Relaxed structures: CaPdZnGa

Films of CaPdZnGa with (11-20) faces were cut to different thicknesses. Each has the bulk's composition, and bare surfaces. Indices refer to the conventional cell of the ordered crystal (R3m). The in-plane lattice was held at the bulk's, and all atoms relaxed.

CaPdZnGa (R3m), relaxed in r2SCAN (VASP):
{"group": "R3m", "cell": {"a": 4.35, "c": 15.193}, "sites": [["Ca", "3a", 0, 0, 0.0003], ["Ga", "3a", 0, 0, 0.5344], ["Pd", "3a", 0, 0, 0.1924], ["Zn", "3a", 0, 0, 0.8012]]}

CaPdZnGa (R3m), relaxed in PBEsol (GPAW):
{"group": "R3m", "cell": {"a": 4.333, "c": 14.958}, "sites": [["Ca", "3a", 0, 0, 0.9995], ["Ga", "3a", 0, 0, 0.4664], ["Pd", "3a", 0, 0, 0.806], ["Zn", "3a", 0, 0, 0.1996]]}

The (11-20) surface of CaPdZnGa (R3m), 4.3 Å film, relaxed in r2SCAN (VASP):
8
Lattice="7.1322 -0.0416 0 -1.796 5.3597 0 0 0 15.1663" pbc="T T F"
Zn 4.679 0.623 6.373
Ga 6.169 2.743 6.522
Pd 0.537 4.838 6.538
Ca 2.55 2.717 6.802
Ca 7.014 0.016 8.364
Ga 3.501 0.084 8.644
Pd 5.001 2.137 8.628
Zn 0.214 3.324 8.794

The (11-20) surface of CaPdZnGa (R3m), 4.3 Å film, relaxed in PBEsol (GPAW):
8
Lattice="7.0632 -0.0001 0 -1.7478 5.2974 0 0 0 15.1663" pbc="T T F"
Zn 4.656 0.607 6.369
Ga 6.11 2.778 6.49
Pd 0.549 4.811 6.566
Ca 2.547 2.699 6.799
Ca 6.953 0.051 8.367
Pd 4.955 2.162 8.6
Ga 3.453 0.13 8.676
Zn 0.25 3.256 8.797

The (11-20) surface of CaPdZnGa (R3m), 6.5 Å film, relaxed in r2SCAN (VASP):
12
Lattice="7.1322 -0.0416 0 -1.796 5.3597 0 0 0 17.3326" pbc="T T F"
Ca 2.64 2.757 6.218
Ga 6.109 2.811 6.539
Zn 4.686 0.54 6.622
Pd 0.647 4.692 6.825
Ga 2.719 1.014 8.666
Pd 5.007 2.132 8.666
Zn 0.64 2.902 8.666
Ca 5.271 5.117 8.666
Pd 0.647 4.692 10.508
Zn 4.686 0.54 10.711
Ga 6.109 2.811 10.794
Ca 2.64 2.757 11.114

The (11-20) surface of CaPdZnGa (R3m), 6.5 Å film, relaxed in PBEsol (GPAW):
12
Lattice="7.0632 -0.0001 0 -1.7478 5.2974 0 0 0 17.3326" pbc="T T F"
Ca 2.622 2.721 6.235
Ga 6.053 2.839 6.534
Zn 4.662 0.535 6.635
Pd 0.655 4.673 6.798
Ga 2.708 0.999 8.666
Pd 4.98 2.132 8.666
Zn 0.662 2.912 8.666
Ca 5.253 5.107 8.666
Pd 0.655 4.673 10.535
Zn 4.662 0.535 10.697
Ga 6.053 2.839 10.799
Ca 2.622 2.721 11.097

The (11-20) surface of CaPdZnGa (R3m), 8.7 Å film, relaxed in r2SCAN (VASP):
16
Lattice="7.1322 -0.0416 0 -1.796 5.3597 0 0 0 19.499" pbc="T T F"
Ca 2.531 2.65 6.442
Zn 4.701 0.591 6.5
Ga -0.846 2.703 6.501
Pd 0.65 4.73 6.629
Ca 5.301 5.306 8.469
Pd 5.008 2.119 8.648
Ga 3.022 0.562 8.713
Zn 0.37 3.222 8.78
Zn 4.834 0.521 10.719
Ga 5.69 3.221 10.786
Pd 0.543 4.82 10.851
Ca 2.632 2.647 11.03
Pd 5.114 2.029 12.87
Ga 3.618 0.003 12.998
Zn 0.237 3.291 12.999
Ca 5.2 5.309 13.057

The (11-20) surface of CaPdZnGa (R3m), 8.7 Å film, relaxed in PBEsol (GPAW):
16
Lattice="7.0632 -0.0001 0 -1.7478 5.2974 0 0 0 19.499" pbc="T T F"
Zn 4.666 0.574 6.51
Ca 2.537 2.641 6.466
Ga -0.839 2.693 6.489
Pd 0.649 4.7 6.649
Ca 5.282 5.283 8.463
Pd 4.971 2.133 8.636
Ga 2.982 0.591 8.732
Zn 0.415 3.175 8.791
Zn 4.821 0.527 10.708
Ga 5.639 3.24 10.767
Pd 0.566 4.782 10.863
Ca 2.624 2.634 11.036
Pd 5.054 2.051 12.849
Ga 3.566 0.045 13.01
Zn 0.26 3.222 12.989
Ca 5.195 5.29 13.033
